Orthorhombic MgCuAl from first principles

The starting structure is a calculated one from the Alexandria database (agm002097216).

How was it computed?
The geometry is from r2SCAN (our DFT code, 500 eV cutoff) under symmetry constraints. Values from PBEsol (our DFT code) follow a separate relaxation.

Computing times, on virtual CPUs of a shared AMD EPYC server
Method | k-points | One run
r2SCAN (our DFT code) | 10×10×7 | 55 s on 1 CPU
PBEsol (our DFT code) | 10×10×7 | 31 s on 1 CPU
r2SCAN+D3(BJ) (GPAW) | 10×10×7 | not given
HSE06 (our DFT code) | 8×8×6 | 49 s on 4 CPUs
One run is the wall time to compute the 6-atom cell from scratch, at fixed geometry with those k-points, plus any analysis of its bands, orbitals and charges, which differs between methods.

The plasma energy is the unscreened one, from the bands' slopes on the Fermi surface, which was sampled on a fine grid of its own, and not on the k-mesh. It is not the plasmon's energy, which is shifted by transitions between bands. Among metals that have been measured, Drude fits to optical data mostly come within 10% of such values for simple and noble metals. They are up to about 40% lower for transition metals and their compounds, and lower still for strongly correlated ones. The mean over directions is a root mean square. The resistivity is only the part that phonons cause in a perfect, ordered crystal, by the Boltzmann equation with harmonic phonons and no thermal expansion. In tests, half of 74 compounds measured 1.1 to 2 times r2SCAN's value, or 1.2 to 2.1 times PBEsol's, in part from their defects. A quarter measured more, carbides often several times as much, and a few about a third less than was computed. The mean over directions is the inverse of the mean conductivity, and is near a polycrystal's value.

Where are the atoms?
The crystal is orthorhombic (Cmcm). Its primitive cell in JSON:
{"lattice_angstrom": [[2.028, -4.723, 0.0], [2.028, 4.723, 0.0], [0.0, 0.0, 5.0877]], "species": ["Mg", "Mg", "Al", "Al", "Cu", "Cu"], "fractional": [[0.7121, 0.2879, 0.25], [0.2879, 0.7121, 0.75], [0.0, 0.0, 0.0], [0.0, 0.0, 0.5], [0.4264, 0.5736, 0.25], [0.5736, 0.4264, 0.75]]}

What does the calculation predict?
Formation energy (eV/atom): r2SCAN gives −0.156, PBEsol gives −0.143
Volume per atom (Å³): r2SCAN gives 16.24, PBEsol gives 16.17
Resistivity from phonons at 300 K (mean over directions), in μΩ cm: r2SCAN gives 8.1, PBEsol gives 7.6
Drude plasma energy (mean over directions), in eV: r2SCAN gives 6.39, PBEsol gives 6.43

It has no band gap in r2SCAN. It has none in HSE06 either. GAM in the program VASP disagrees on the formation energy, giving 0.050 eV/atom. The force field EAM disagrees on the volume per atom, giving 17.41 Å³.

What is known of its stability?
At 0 K, r2SCAN finds no imaginary vibration in a supercell of 192 atoms.